Crystal record: NbRu6Si5 (Cmmm)

NbRu6Si5 was derived from TiRu6Si5 (Cmmm) by replacing Ti by Nb.

Structure relaxed by r2SCAN in our DFT code. Relaxed separately: the hybrid HSE06 (our DFT code), PBEsol (our DFT code) and the machine-learned potential PET-OMat-S.

Computing times, on virtual CPUs of a shared AMD EPYC server
Method | k-points | One run
r2SCAN (our DFT code) | 8×8×6 | 97 s on 1 CPU
r2SCAN (VASP) | 8×8×6 | not given
PBEsol (our DFT code) | 8×8×6 | 74 s on 1 CPU
mBEEF (VASP) | 8×8×6 | not given
r2SCAN+SOC (our DFT code) | 8×8×6 | 91 s on 4 CPUs
HSE03 (our DFT code) | 8×8×6 | 49 s on 12 CPUs
HSE06 (our DFT code) | 8×8×6 | 50 s on 12 CPUs
PET-OMat-S | n/a | under 1 s on 1 CPU
One run is the wall time to compute the 12-atom cell from scratch, at fixed geometry with those k-points, plus any analysis of its bands, orbitals and charges, which differs between methods.

HSE06 tends to make a metal's bands too wide and its moments too large, so a GGA is often nearer to measurement. The density of states is a broadened average over interpolated bands, and can be 20% or more from the value at the Fermi level itself.

Property | r2SCAN | HSE06 | PBEsol | PET-OMat-S
Formation energy (eV/atom) | −0.573 | −0.749 | −0.611 | −0.531
Volume per atom (Å³) | 13.00 | 12.86 | 12.91 | 13.30
Bulk modulus (GPa) | n/a | n/a | 268 | 239
Density of states within 0.4 eV of E_F (states/eV per atom) | 0.54 | 0.39 | 0.56 | n/a
Shear modulus (GPa) | n/a | n/a | 99 | 81
Debye temperature from elasticity (K) | n/a | n/a | 472 | 431
Highest phonon at Γ (cm⁻¹) | n/a | n/a | 428 | 411

It has no band gap in r2SCAN, and the states at the Fermi level are mainly Ru d. It has none in HSE03 or HSE06 either.

At 0 K, PBEsol finds no imaginary vibration at the zone centre.

data_NbRu6Si5
_symmetry_space_group_name_H-M 'Cmmm'
_symmetry_Int_Tables_number 65
_cell_length_a 4.171
_cell_length_b 12.522
_cell_length_c 5.973
_cell_angle_alpha 90
_cell_angle_beta 90
_cell_angle_gamma 90
loop_
_atom_site_label
_atom_site_fract_x
_atom_site_fract_y
_atom_site_fract_z
Si1 0 0 0.5
Si2 0 0.3348 0
Si3 0 0.3336 0.5
Nb1 0 0 0
Ru1 0 0.5 0.2645
Ru2 0 0.1703 0.2552